Relaxed structures: Mo4S7Te

One point defect at a time was put into Mo4S7Te: S vacancy (site 6 of 7); Mo vacancy (site 2 of 4); Mo vacancy (site 4 of 4). The perfect cell has 24 atoms. Its lattice was held, and the atoms relaxed.

Mo4S7Te (Cm), relaxed in r2SCAN+D3(BJ) (our DFT code):
{"group": "Cm", "cell": {"a": 26.024, "b": 3.212, "c": 5.545, "beta": 102.21}, "sites": [["Mo", "2a", 0.1282, 0, 0.4624], ["Mo", "2a", 0.1284, 0.5, 0.9621], ["Mo", "2a", 0.3686, 0, 0.0291], ["Mo", "2a", 0.3689, 0.5, 0.5403], ["S", "2a", 0.0676, 0, 0.7367], ["S", "2a", 0.0678, 0.5, 0.2346], ["S", "2a", 0.1889, 0.5, 0.3562], ["S", "2a", 0.189, 0, 0.8559], ["S", "2a", 0.3076, 0, 0.6391], ["S", "2a", 0.3099, 0.5, 0.1438], ["S", "2a", 0.4294, 0, 0.7619], ["Te", "2a", 0.4452, 0.5, 0.2779]]}

Mo4S7Te (Cm), relaxed in rVV10 (our DFT code):
{"group": "Cm", "cell": {"a": 26.215, "b": 3.261, "c": 5.626, "beta": 102.35}, "sites": [["Mo", "2a", 0.1312, 0, 0.4596], ["Mo", "2a", 0.1315, 0.5, 0.9708], ["Mo", "2a", 0.3715, 0, 0.0381], ["Mo", "2a", 0.3717, 0.5, 0.5377], ["S", "2a", 0.0702, 0.5, 0.2373], ["S", "2a", 0.1906, 0, 0.8567], ["S", "2a", 0.193, 0.5, 0.3616], ["S", "2a", 0.3104, 0.5, 0.1436], ["S", "2a", 0.3105, 0, 0.6433], ["S", "2a", 0.4325, 0, 0.7664], ["S", "2a", 0.4327, 0.5, 0.2641], ["Te", "2a", 0.054, 0, 0.7208]]}

Mo4S7Te (started in Cm), relaxed in rev-vdW-DF2 (CP2K):
24
Lattice="-1.1173 3.2229 5.443 1.1173 3.2229 -5.443 -12.9939 1.6114 0.1343" pbc="T T T"
Te -0.584 3.222 -3.917
S -7.338 3.224 -3.412
Mo -9.052 4.835 -2.819
Mo -2.906 3.222 -2.474
S -4.627 4.833 -1.92
S -1.566 1.611 -1.282
S -10.952 4.835 -1.312
S -1.566 4.833 -1.282
S -7.892 1.612 -0.692
S -7.892 4.835 -0.692
Mo -9.605 3.224 -0.101
Mo -9.605 6.447 -0.101
Mo -3.46 1.611 0.186
Mo -3.46 4.834 0.186
S -5.129 3.222 0.823
S -5.129 6.445 0.823
S -11.499 3.224 1.398
S -11.499 6.446 1.398
Te -1.702 3.222 1.526
S -8.455 3.224 2.031
Mo -10.17 4.835 2.624
Mo -4.023 3.222 2.969
S -5.744 4.833 3.522
S -12.07 4.835 4.131

A neutral S vacancy (site 6 of 7) in Mo4S7Te (Cm), 24-atom cell, relaxed in r2SCAN+D3(BJ) (our DFT code):
23
Lattice="-1.1181 3.212 5.4312 1.1181 3.212 -5.4312 -13.0115 1.606 0.1323" pbc="T T T"
Te -0.62 3.204 -3.916
S -7.371 3.212 -3.406
Mo -9.069 4.817 -2.813
Mo -2.919 3.182 -2.451
S -4.594 4.817 -1.952
S -10.952 4.818 -1.307
S -1.598 4.818 -1.274
S -7.926 1.606 -0.692
S -7.925 4.818 -0.691
Mo -9.622 3.212 -0.098
Mo -9.623 6.424 -0.099
Mo -3.436 1.606 0.128
Mo -3.462 4.818 0.196
S -5.101 3.175 0.833
S -5.101 6.46 0.833
S -11.503 3.212 1.399
S -11.505 6.424 1.397
Te -1.739 3.22 1.516
S -8.489 3.212 2.026
Mo -10.188 4.819 2.619
Mo -4.037 3.242 2.98
S -5.727 4.818 3.507
S -12.07 4.818 4.124

A neutral S vacancy (site 6 of 7) in Mo4S7Te (Cm), 24-atom cell, relaxed in rVV10 (our DFT code):
23
Lattice="-1.1367 3.2612 5.5103 1.1367 3.2612 -5.5103 -13.1063 1.6306 0.1593" pbc="T T T"
Te -0.597 3.254 -3.96
S -7.407 3.26 -3.439
Mo -9.13 4.891 -2.838
Mo -2.936 3.23 -2.476
S -4.638 4.892 -1.97
S -11.04 4.891 -1.31
S -1.596 4.892 -1.282
S -7.971 1.63 -0.686
S -7.97 4.891 -0.685
Mo -9.692 3.261 -0.084
Mo -9.692 6.522 -0.085
Mo -3.462 1.631 0.137
Mo -3.489 4.892 0.208
S -5.15 3.226 0.854
S -5.151 6.558 0.854
S -11.6 3.261 1.434
S -11.602 6.522 1.432
Te -1.733 3.269 1.55
S -8.543 3.261 2.072
Mo -10.267 4.892 2.672
Mo -4.072 3.293 3.035
S -5.788 4.892 3.565
S -12.178 4.892 4.2

A neutral S vacancy (site 6 of 7) in Mo4S7Te (Cm), 24-atom cell, relaxed in rev-vdW-DF2 (CP2K):
23
Lattice="-1.1173 3.2229 5.443 1.1173 3.2229 -5.443 -12.9939 1.6114 0.1343" pbc="T T T"
Te -0.596 3.217 -3.923
S -7.327 3.222 -3.405
Mo -9.04 4.833 -2.811
Mo -2.936 3.191 -2.46
S -4.625 4.835 -1.961
S -10.939 4.834 -1.304
S -1.604 4.835 -1.282
S -7.882 1.611 -0.684
S -7.881 4.833 -0.683
Mo -9.594 3.222 -0.092
Mo -9.593 6.445 -0.092
Mo -3.45 1.612 0.112
Mo -3.48 4.835 0.19
S -5.127 3.186 0.824
S -5.127 6.484 0.824
S -11.487 3.222 1.409
S -11.488 6.445 1.406
Te -1.713 3.23 1.519
S -8.445 3.223 2.039
Mo -10.158 4.834 2.632
Mo -4.053 3.256 2.983
S -5.764 4.835 3.503
S -12.057 4.833 4.139

A neutral Mo vacancy (site 2 of 4) in Mo4S7Te (Cm), 24-atom cell, relaxed in r2SCAN+D3(BJ) (our DFT code):
23
Lattice="-1.1181 3.212 5.4312 1.1181 3.212 -5.4312 -13.0115 1.606 0.1323" pbc="T T T"
Te -0.272 3.213 -4.558
S -3.743 3.213 -4.148
S -7.34 3.212 -3.414
Mo -9.04 4.817 -2.818
S -4.726 4.916 -1.78
S -1.686 1.622 -1.343
S -10.935 4.816 -1.324
S -1.686 4.802 -1.345
S -7.902 1.602 -0.685
S -7.904 4.82 -0.694
Mo -9.6 3.213 -0.107
Mo -9.603 6.421 -0.105
Mo -3.585 1.544 0.184
Mo -3.584 4.883 0.182
S -5.167 3.213 0.863
S -11.467 3.223 1.399
S -11.468 6.412 1.401
Te -1.828 3.213 1.519
S -8.461 3.21 2.017
Mo -10.149 4.817 2.622
Mo -4.082 3.213 2.987
S -5.843 4.723 3.652
S -12.048 4.817 4.115

A neutral Mo vacancy (site 2 of 4) in Mo4S7Te (Cm), 24-atom cell, relaxed in rVV10 (our DFT code):
23
Lattice="-1.1367 3.2612 5.5103 1.1367 3.2612 -5.5103 -13.1063 1.6306 0.1593" pbc="T T T"
Te -0.261 3.263 -4.498
S -3.779 3.263 -4.211
S -7.375 3.261 -3.453
Mo -9.1 4.891 -2.848
S -4.775 5.002 -1.794
S -1.697 1.66 -1.372
S -1.698 4.865 -1.373
S -11.022 4.89 -1.332
S -7.946 1.626 -0.683
S -7.949 4.893 -0.693
Mo -9.67 3.262 -0.098
Mo -9.672 6.519 -0.096
Mo -3.61 1.563 0.19
Mo -3.61 4.962 0.19
S -5.206 3.263 0.884
S -11.563 3.272 1.429
S -11.564 6.509 1.431
Te -1.817 3.263 1.545
S -8.515 3.258 2.055
Mo -10.226 4.89 2.671
Mo -4.103 3.263 3.046
S -5.912 4.785 3.717
S -12.154 4.89 4.184

A neutral Mo vacancy (site 2 of 4) in Mo4S7Te (Cm), 24-atom cell, relaxed in rev-vdW-DF2 (CP2K):
23
Lattice="-1.1173 3.2229 5.443 1.1173 3.2229 -5.443 -12.9939 1.6114 0.1343" pbc="T T T"
Te -0.255 3.224 -4.45
S -3.77 3.223 -4.187
S -7.302 3.224 -3.404
Mo -9.017 4.834 -2.807
S -4.761 4.955 -1.799
S -1.71 1.659 -1.405
S -1.709 4.787 -1.405
S -10.929 4.834 -1.311
S -7.862 1.608 -0.667
S -7.865 4.837 -0.677
Mo -9.578 3.224 -0.093
Mo -9.579 6.444 -0.091
Mo -3.584 1.548 0.161
Mo -3.583 4.899 0.161
S -5.178 3.224 0.834
S -11.454 3.235 1.417
S -11.455 6.433 1.419
Te -1.78 3.223 1.508
S -8.424 3.221 2.035
Mo -10.123 4.834 2.645
Mo -4.077 3.223 2.972
S -5.879 4.713 3.643
S -12.04 4.834 4.137

A neutral Mo vacancy (site 4 of 4) in Mo4S7Te (Cm), 24-atom cell, relaxed in r2SCAN+D3(BJ) (our DFT code):
23
Lattice="-1.1181 3.212 5.4312 1.1181 3.212 -5.4312 -13.0115 1.606 0.1323" pbc="T T T"
Te -0.66 3.252 -3.889
S -7.349 3.206 -3.432
Mo -9.043 4.813 -2.838
Mo -2.964 3.246 -2.432
S -4.704 4.846 -2.071
S -1.662 1.606 -1.304
S -10.931 4.815 -1.335
S -1.795 4.778 -1.059
S -7.899 1.603 -0.713
S -7.902 4.818 -0.716
Mo -9.594 3.211 -0.126
Mo -9.601 6.42 -0.122
Mo -3.563 1.64 0.191
S -4.769 3.486 0.769
S -5.098 6.509 0.825
S -11.471 3.206 1.367
S -11.485 6.417 1.377
Te -1.649 2.894 1.737
S -8.46 3.208 1.997
Mo -10.161 4.813 2.595
Mo -4.115 3.107 2.984
S -5.766 4.832 3.482
S -12.042 4.817 4.104

A neutral Mo vacancy (site 4 of 4) in Mo4S7Te (Cm), 24-atom cell, relaxed in rVV10 (our DFT code):
23
Lattice="-1.1367 3.2612 5.5103 1.1367 3.2612 -5.5103 -13.1063 1.6306 0.1593" pbc="T T T"
Te -0.64 3.272 -3.945
S -7.386 3.254 -3.463
Mo -9.105 4.886 -2.861
Mo -2.981 3.297 -2.457
S -4.746 4.931 -2.084
S -1.666 1.63 -1.308
S -11.02 4.886 -1.336
S -1.78 4.852 -1.093
S -7.944 1.625 -0.704
S -7.947 4.89 -0.708
Mo -9.661 3.259 -0.109
Mo -9.671 6.516 -0.106
Mo -3.593 1.664 0.208
S -4.82 3.539 0.785
S -5.152 6.61 0.854
S -11.567 3.254 1.403
S -11.582 6.513 1.414
Te -1.64 2.961 1.765
S -8.515 3.255 2.045
Mo -10.24 4.885 2.652
Mo -4.159 3.161 3.027
S -5.832 4.912 3.548
S -12.148 4.89 4.182

A neutral Mo vacancy (site 4 of 4) in Mo4S7Te (Cm), 24-atom cell, relaxed in rev-vdW-DF2 (CP2K):
23
Lattice="-1.1173 3.2229 5.443 1.1173 3.2229 -5.443 -12.9939 1.6114 0.1343" pbc="T T T"
Te -0.657 3.094 -3.967
S -7.321 3.219 -3.422
Mo -9.029 4.832 -2.829
Mo -2.962 3.243 -2.448
S -4.698 4.888 -2.054
S -1.661 1.605 -1.282
S -10.935 4.833 -1.326
S -1.719 4.785 -1.166
S -7.869 1.611 -0.699
S -7.871 4.836 -0.703
Mo -9.577 3.226 -0.112
Mo -9.585 6.443 -0.11
Mo -3.571 1.636 0.212
S -4.765 3.53 0.743
S -5.183 6.572 0.857
S -11.469 3.217 1.382
S -11.48 6.44 1.392
Te -1.595 2.935 1.729
S -8.429 3.221 2.018
Mo -10.146 4.83 2.615
Mo -4.122 3.155 2.952
S -5.789 4.863 3.509
S -12.042 4.837 4.127
